Computed properties of Nb3Ta2Mo4 (P-3m1)

Nb3Ta2Mo4 was modelled from Nb3W2Mo4 (P-3m1) by replacing W by Ta.

How was it computed?
Structure relaxed by r2SCAN in our DFT code. Relaxed separately: the hybrid HSE06 (our DFT code), PBEsol (our DFT code) and the machine-learned potential MACE-MPA-0.

Computing times, on virtual CPUs of a shared AMD EPYC server
Method | k-points | One run
r2SCAN (our DFT code) | 8×8×4 | 36 s on 1 CPU
PBEsol (our DFT code) | 8×8×4 | 21 s on 1 CPU
SCAN (VASP) | 8×8×4 | not given
r2SCAN-L (VASP) | 8×8×4 | not given
HSE06 (our DFT code) | 8×8×4 | 55 s on 6 CPUs
MACE-MPA-0 | n/a | under 1 s on 1 CPU
One run is the wall time to compute the 9-atom cell from scratch, at fixed geometry with those k-points, plus any analysis of its bands, orbitals and charges, which differs between methods.

HSE06 tends to make a metal's bands too wide and its moments too large, so a GGA is often nearer to measurement. The density of states is a broadened average over interpolated bands, and can be 20% or more from the value at the Fermi level itself.

Where are the atoms?
Trigonal, P-3m1 (No. 164), with a = 4.555 Å, c = 8.408 Å
Nb 1a (0, 0, 0), 2d (1/3, 2/3, 0.435)
Mo 2c (0, 0, 0.337), 2d (1/3, 2/3, 0.111)
Ta 2d (2/3, 1/3, 0.218)

What does the calculation predict?
Formation energy (eV/atom): r2SCAN gives −0.158, HSE06 gives −0.172, PBEsol gives −0.153, MACE-MPA-0 gives −0.140
Volume per atom (Å³): r2SCAN gives 16.79, HSE06 gives 16.62, PBEsol gives 16.42, MACE-MPA-0 gives 17.00
Bulk modulus (GPa): r2SCAN gives 223, PBEsol gives 232, MACE-MPA-0 gives 251
Density of states at E_F (states/eV per atom): r2SCAN gives 0.68, HSE06 gives 0.60, PBEsol gives 0.64
Shear modulus (GPa): r2SCAN gives 70, PBEsol gives 84, MACE-MPA-0 gives 72
Debye temperature from elasticity (K): r2SCAN gives 326, PBEsol gives 355, MACE-MPA-0 gives 333
Highest phonon at Γ (cm⁻¹): PBEsol gives 247, MACE-MPA-0 gives 229

It has no band gap in r2SCAN, and the states at the Fermi level are mainly Mo d and Nb d. It has none in HSE06 either.

What is known of its stability?
At 0 K, PBEsol finds no imaginary vibration at the zone centre.